Relaxed structures: Zr3PtNi2Zn3

One point defect at a time was put into Zr3PtNi2Zn3: Zn-on-Ni antisite; Ni-on-Zr antisite; Zn-on-Zr antisite. The perfect cell has 27 atoms. Its lattice was held, and the atoms relaxed.

A neutral Zn-on-Ni antisite in Zr3PtNi2Zn3 (P31m), 27-atom cell, relaxed in r2SCAN:
{"group": "R3", "cell": {"a": 12.05, "c": 10.376}, "sites": [["Ni", "3a", 0, 0, 0.172], ["Ni", "3a", 0, 0, 0.8281], ["Ni", "9b", 0.0007, 0.3338, 0.1666], ["Pt", "9b", 0.0012, 0.667, "2/3"], ["Zn", "3a", 0, 0, 0.4993], ["Zn", "9b", 0.09, 0.8493, 0.8323], ["Zn", "9b", 0.0908, 0.8499, 0.5002], ["Zn", "9b", 0.091, 0.5756, 0.8343], ["Zr", "9b", 0.193, 0.4614, 0.3394], ["Zr", "9b", 0.1935, 0.4606, 0.9939], ["Zr", "9b", 0.1954, 0.0628, 0.0002]]}

A neutral Zn-on-Ni antisite in Zr3PtNi2Zn3 (P31m), 27-atom cell, relaxed in PBEsol:
{"group": "R3", "cell": {"a": 11.985, "c": 10.272}, "sites": [["Ni", "3a", 0, 0, 0.4937], ["Ni", "3a", 0, 0, 0.8395], ["Ni", "9b", 0.0007, 0.3338, 0.8333], ["Pt", "9b", 0.0013, 0.6669, 0.3333], ["Zn", "3a", 0, 0, 0.1662], ["Zn", "9b", 0.0906, 0.8501, 0.4987], ["Zn", "9b", 0.0912, 0.8506, 0.167], ["Zn", "9b", 0.0912, 0.8496, 0.8345], ["Zr", "9b", 0.1933, 0.4608, 0.0057], ["Zr", "9b", 0.1936, 0.4602, 0.661], ["Zr", "9b", 0.1953, 0.0631, 0.6667]]}

A neutral Ni-on-Zr antisite in Zr3PtNi2Zn3 (P31m), 27-atom cell, relaxed in r2SCAN:
27
Lattice="-3.4785 6.025 3.4587 -3.4785 -6.025 3.4587 6.957 0 3.4587" pbc="T T T"
Pt -0.029 0 3.26
Zr -1.433 -2.354 3.422
Zr -1.433 2.354 3.422
Ni 2.65 0 3.483
Zn 4.882 0 4.93
Zn -2.42 -4.37 5.14
Ni 3.438 -1.985 5.122
Ni 3.438 1.985 5.122
Zn -2.42 4.37 5.14
Ni 0.026 -3.924 5.184
Ni -3.428 -1.989 5.236
Zn 0.937 -1.466 5.172
Zn -1.796 0 5.205
Zn 0.937 1.466 5.172
Ni -3.428 1.989 5.236
Ni 0.026 3.924 5.184
Zr 2.131 -3.547 6.884
Pt -6.907 0 6.898
Zr -4.08 0 6.938
Zr 2.131 3.547 6.884
Zr -1.397 -2.467 6.958
Zr 2.799 0 6.951
Zr -1.397 2.467 6.958
Pt -0.073 0 7.141
Zn 1.01 -1.704 8.688
Zn 1.01 1.704 8.688
Zn -2.131 0 8.948

A neutral Ni-on-Zr antisite in Zr3PtNi2Zn3 (P31m), 27-atom cell, relaxed in PBEsol:
27
Lattice="-3.4597 5.9923 3.424 -3.4597 -5.9923 3.424 6.9193 0 3.424" pbc="T T T"
Pt -0.031 0 3.205
Zr -1.422 -2.333 3.385
Ni 2.63 0 3.426
Zr -1.422 2.333 3.385
Zn 4.848 0 4.877
Zn -2.403 -4.332 5.08
Ni 0.027 -3.898 5.133
Ni 3.416 -1.973 5.072
Zn 0.923 -1.454 5.126
Zn 0.923 1.454 5.126
Ni 3.416 1.973 5.072
Ni 0.027 3.898 5.133
Zn -2.403 4.332 5.08
Ni -3.405 -1.977 5.187
Zn -1.783 0 5.154
Ni -3.405 1.977 5.187
Zr 2.124 -3.53 6.815
Pt -6.869 0 6.827
Zr 2.124 3.53 6.815
Zr -1.387 -2.456 6.893
Zr -4.061 0 6.875
Zr 2.781 0 6.884
Zr -1.387 2.456 6.893
Pt -0.082 0 7.094
Zn 1.014 -1.706 8.605
Zn 1.014 1.706 8.605
Zn -2.124 0 8.86

A neutral Zn-on-Zr antisite in Zr3PtNi2Zn3 (P31m), 27-atom cell, relaxed in r2SCAN:
27
Lattice="-3.4785 6.025 3.4587 -3.4785 -6.025 3.4587 6.957 0 3.4587" pbc="T T T"
Zr -1.397 -2.386 3.428
Pt 0.098 0 3.36
Zr -1.397 2.386 3.428
Zn 2.777 0 3.464
Zn -2.49 -4.365 5.101
Zn 4.998 0 5.089
Zn -2.49 4.365 5.101
Ni -0.006 -3.973 5.193
Ni -3.442 -1.986 5.177
Ni 3.453 -1.978 5.192
Zn -1.806 0 5.175
Ni -3.442 1.986 5.177
Ni 3.453 1.978 5.192
Ni -0.006 3.973 5.193
Zn 0.904 -1.559 5.254
Zn 0.904 1.559 5.254
Zr 2.088 -3.594 6.891
Zr -4.093 0 6.89
Zr 2.783 0 6.934
Zr 2.088 3.594 6.891
Zr -1.428 -2.501 6.959
Zr -1.428 2.501 6.959
Pt -0.076 0 7.088
Zn 0.985 -1.71 8.66
Zn 0.985 1.71 8.66
Zn -2.045 0 8.791
Pt 0.03 0 10.325

A neutral Zn-on-Zr antisite in Zr3PtNi2Zn3 (P31m), 27-atom cell, relaxed in PBEsol:
27
Lattice="-3.4597 5.9923 3.424 -3.4597 -5.9923 3.424 6.9193 0 3.424" pbc="T T T"
Pt 0.089 0 3.293
Zr -1.386 -2.357 3.389
Zn 2.744 0 3.424
Zr -1.386 2.357 3.389
Zn -2.468 -4.322 5.039
Zn 4.953 0 5.026
Zn -2.468 4.322 5.039
Ni -0.003 -3.941 5.138
Ni -3.42 -1.972 5.133
Ni 3.43 -1.966 5.135
Zn -1.79 0 5.126
Ni -3.42 1.972 5.133
Ni 3.43 1.966 5.135
Ni -0.003 3.941 5.138
Zn 0.895 -1.537 5.199
Zn 0.895 1.537 5.199
Zr 2.081 -3.572 6.819
Zr -4.074 0 6.829
Zr 2.081 3.572 6.819
Zr -1.415 -2.486 6.893
Zr 2.767 0 6.872
Zr -1.415 2.486 6.893
Pt -0.078 0 7.043
Zn 0.989 -1.71 8.584
Zn 0.989 1.71 8.584
Zn -2.048 0 8.717
Pt 0.028 0 10.226
